Trigonal Cu2CdMnCl6 from first principles

Cu2CdMnCl6 was modelled from Ag2CdMnCl6 (R3; itself made from NaMnCl3 by substitution) by replacing Ag by Cu.

Structure relaxed by PBEsol in the program VASP. Relaxed separately: the machine-learned potential MACE-MPA-0.

Computing times, on virtual CPUs of a shared server
Method | k-points | One run
PBEsol (VASP) | 5×5×5 | 2.9 min on 6 CPUs
MACE-MPA-0 | n/a | under 1 s on 1 CPU
One run is the wall time to compute the 10-atom cell from scratch, at fixed geometry with those k-points, plus any analysis of its bands, orbitals and charges, which differs between methods.

An atom moved by 1.2 Å as the cell relaxed, so its bonds may not be those that it was built with. The formation energy's elemental references include antiferromagnetic fcc Mn. The spins were started parallel, and another order may lie lower.

{"space_group": "R3 (No. 146, hexagonal axes)", "abc_angstrom": [6.426, 6.426, 18.433], "angles": [90, 90, 120], "sites": [["Cl", "9b", 0.6636, 0.0163, 0.0797], ["Cl", "9b", 0.0178, 0.3455, 0.2537], ["Mn", "3a", 0, 0, 0.6657], ["Cu", "3a", 0, 0, 0.07], ["Cu", "3a", 0, 0, 0.9294], ["Cd", "3a", 0, 0, 0.3346]]}

Mn has 6 Cl at 2.51 Å; Cd has 6 Cl at 2.62 to 2.63 Å.

Band gap (eV): PBEsol gives 1.48
Formation energy (eV/atom): PBEsol gives −0.823, MACE-MPA-0 gives −0.944
Spin moment per atom (μB): PBEsol gives 0.50
Volume per atom (Å³): PBEsol gives 21.97, MACE-MPA-0 gives 27.66
Harmonic-mean electron mass (m_e): PBEsol gives 0.602

In PBEsol the valence edge is mainly Cu d, Cl p and Mn d.

At 0 K, MACE-MPA-0 finds almost no stiffness against one strain.